Relaxed structures: VPd2Ag

Films of VPd2Ag with (110) faces were cut to different thicknesses. Each has the bulk's composition, and bare surfaces. The in-plane lattice was held at the bulk's, and all atoms relaxed.

VPd2Ag (P4/mmm), relaxed in r2SCAN:
{"group": "P4/mmm", "cell": {"a": 2.781, "c": 7.747}, "sites": [["Ag", "1b", 0, 0, 0.5], ["Pd", "2h", 0.5, 0.5, 0.2274], ["V", "1a", 0, 0, 0]]}

VPd2Ag (P4/mmm), relaxed in PBEsol:
{"group": "P4/mmm", "cell": {"a": 2.761, "c": 7.664}, "sites": [["Ag", "1b", 0, 0, 0.5], ["Pd", "2h", 0.5, 0.5, 0.2287], ["V", "1a", 0, 0, 0]]}

The (110) surface of VPd2Ag (P4/mmm), 3.9 Å film, spin-polarized, relaxed in r2SCAN:
8
Lattice="7.7477 0 0 0 3.9331 0 0 0 14.9514" pbc="T T F"
Pd 1.745 0 6.521
Pd 6.003 0 6.521
V 0 1.967 6.508
Ag 3.874 1.967 6.471
V 0 0 8.444
Pd 1.745 1.967 8.43
Pd 6.003 1.967 8.43
Ag 3.874 0 8.48

The (110) surface of VPd2Ag (P4/mmm), 3.9 Å film, spin-polarized, relaxed in PBEsol:
8
Lattice="7.6641 0 0 0 3.9044 0 0 0 14.9514" pbc="T T F"
Pd 1.738 0 6.509
Pd 5.927 0 6.509
Ag 3.832 1.952 6.493
V 0 1.952 6.654
V 0 0 8.298
Pd 1.738 1.952 8.442
Pd 5.927 1.952 8.442
Ag 3.832 0 8.458

The (110) surface of VPd2Ag (P4/mmm), 5.9 Å film, relaxed in r2SCAN:
12
Lattice="7.7477 0 0 0 3.9331 0 0 0 16.9028" pbc="T T F"
Ag 3.874 1.967 6.377
Pd 1.65 0 6.452
Pd 6.097 0 6.452
V 0 1.967 6.798
V 0 0 8.451
Ag 3.874 0 8.451
Pd 1.88 1.967 8.451
Pd 5.867 1.967 8.451
V 0 1.967 10.104
Pd 1.65 0 10.45
Pd 6.097 0 10.45
Ag 3.874 1.967 10.526

The (110) surface of VPd2Ag (P4/mmm), 5.9 Å film, relaxed in PBEsol:
12
Lattice="7.6641 0 0 0 3.9044 0 0 0 16.9028" pbc="T T F"
Ag 3.832 1.952 6.401
Pd 1.662 0 6.485
Pd 6.002 0 6.485
V 0 1.952 6.777
V 0 0 8.451
Ag 3.832 0 8.451
Pd 1.852 1.952 8.451
Pd 5.812 1.952 8.451
V 0 1.952 10.126
Pd 1.662 0 10.418
Pd 6.002 0 10.418
Ag 3.832 1.952 10.501

The (110) surface of VPd2Ag (P4/mmm), 7.8 Å film, relaxed in r2SCAN:
16
Lattice="7.7477 0 0 0 3.9331 0 0 0 18.8541" pbc="T T F"
Ag 3.874 1.967 6.29
Pd 1.568 0 6.467
Pd 6.179 0 6.467
V 0 1.967 6.916
Ag 3.874 0 8.282
Pd 1.909 1.967 8.433
Pd 5.839 1.967 8.433
V 0 0 8.602
V 0 1.967 10.252
Pd 1.909 0 10.421
Pd 5.839 0 10.421
Ag 3.874 1.967 10.572
V 0 0 11.938
Pd 1.568 1.967 12.387
Pd 6.179 1.967 12.387
Ag 3.874 0 12.565

The (110) surface of VPd2Ag (P4/mmm), 7.8 Å film, relaxed in PBEsol:
16
Lattice="7.6641 0 0 0 3.9044 0 0 0 18.8541" pbc="T T F"
Ag 3.832 1.952 6.333
Pd 1.584 0 6.494
Pd 6.08 0 6.494
V 0 1.952 6.878
Ag 3.832 0 8.315
Pd 1.871 1.952 8.442
Pd 5.793 1.952 8.442
V 0 0 8.589
V 0 1.952 10.265
Pd 1.871 0 10.412
Pd 5.793 0 10.412
Ag 3.832 1.952 10.539
V 0 0 11.976
Pd 1.584 1.952 12.36
Pd 6.08 1.952 12.36
Ag 3.832 0 12.521

The (110) surface of VPd2Ag (P4/mmm), 9.8 Å film, relaxed in r2SCAN:
20
Lattice="7.7477 0 0 0 3.9331 0 0 0 20.8055" pbc="T T F"
Ag 3.874 1.967 6.306
Pd 1.575 0 6.468
Pd 6.172 0 6.468
V 0 1.967 6.882
Ag 3.874 0 8.269
Pd 1.854 1.967 8.438
Pd 5.893 1.967 8.438
V 0 0 8.588
Pd 1.859 0 10.403
Pd 5.889 0 10.403
V 0 1.967 10.403
Ag 3.874 1.967 10.403
V 0 0 12.218
Pd 1.854 1.967 12.368
Pd 5.893 1.967 12.368
Ag 3.874 0 12.537
V 0 1.967 13.924
Pd 1.575 0 14.337
Pd 6.172 0 14.337
Ag 3.874 1.967 14.5

The (110) surface of VPd2Ag (P4/mmm), 9.8 Å film, relaxed in PBEsol:
20
Lattice="7.6641 0 0 0 3.9044 0 0 0 20.8055" pbc="T T F"
Ag 3.832 1.952 6.353
Pd 1.593 0 6.504
Pd 6.071 0 6.504
V 0 1.952 6.862
Ag 3.832 0 8.306
Pd 1.827 1.952 8.454
Pd 5.837 1.952 8.454
V 0 0 8.58
Pd 1.84 0 10.403
Pd 5.824 0 10.403
V 0 1.952 10.403
Ag 3.832 1.952 10.403
V 0 0 12.226
Pd 1.827 1.952 12.352
Pd 5.837 1.952 12.352
Ag 3.832 0 12.499
V 0 1.952 13.943
Pd 1.593 0 14.301
Pd 6.071 0 14.301
Ag 3.832 1.952 14.453
